YRh2Sn (P63/mmc)

The starting structure is a calculated one from the Alexandria database (agm002323617).

Structure relaxed by r2SCAN in our DFT code. Also run on that structure: the hybrid HSE06 (our DFT code). Relaxed separately: PBEsol (our DFT code) and the machine-learned potential PET-OMAD-S.

Computing times, on virtual CPUs of a shared AMD EPYC server
Method | k-points | One run
r2SCAN (our DFT code) | 9×9×4 | 44 s on 1 CPU
r2SCAN (VASP) | 9×9×4 | not given
PBEsol (our DFT code) | 9×9×4 | 30 s on 1 CPU
r2SCAN+D3(BJ) (our DFT code) | 9×9×4 | 27 s on 1 CPU
HSE06 (our DFT code) | 9×9×4 | 1.7 min on 8 CPUs
PET-OMAD-S | n/a | under 1 s on 1 CPU
One run is the wall time to compute the 8-atom cell from scratch, at fixed geometry with those k-points, plus any analysis of its bands, orbitals and charges, which differs between methods.

HSE06 tends to make a metal's bands too wide and its moments too large, so a GGA is often nearer to measurement. The density of states is a broadened average over interpolated bands, and can be 20% or more from the value at the Fermi level itself.

Formation energy (eV/atom): r2SCAN gives −0.792, PBEsol gives −0.744, PET-OMAD-S gives −0.755
Volume per atom (Å³): r2SCAN gives 19.35, PBEsol gives 18.88, PET-OMAD-S gives 18.87
Bulk modulus (GPa): PBEsol gives 132, PET-OMAD-S gives 127
Density of states at E_F (states/eV per atom): r2SCAN gives 0.67, HSE06 gives 0.51, PBEsol gives 0.74
Shear modulus (GPa): PBEsol gives 44, PET-OMAD-S gives 45
Debye temperature from elasticity (K): PBEsol gives 277, PET-OMAD-S gives 279
Highest phonon at Γ (cm⁻¹): PBEsol gives 205, PET-OMAD-S gives 208

It has no band gap in r2SCAN. It has none in HSE06 either.

At 0 K, PBEsol finds no imaginary vibration at the zone centre, though PET-OMAD-S finds it unstable, with imaginary vibration in a supercell of 32 atoms (down to 29i cm⁻¹).

The crystal is hexagonal (P63/mmc). Its primitive cell in extended XYZ format, in Å:
8
Lattice="4.4573 0 0 -2.2286 3.8601 0 0 0 8.9957" pbc="T T T"
Y 0 2.573 2.249
Y 2.229 1.287 6.747
Rh 0 2.573 5.244
Rh 2.229 1.287 3.752
Rh 2.229 1.287 0.746
Rh 0 2.573 8.25
Sn 0 0 0
Sn 0 0 4.498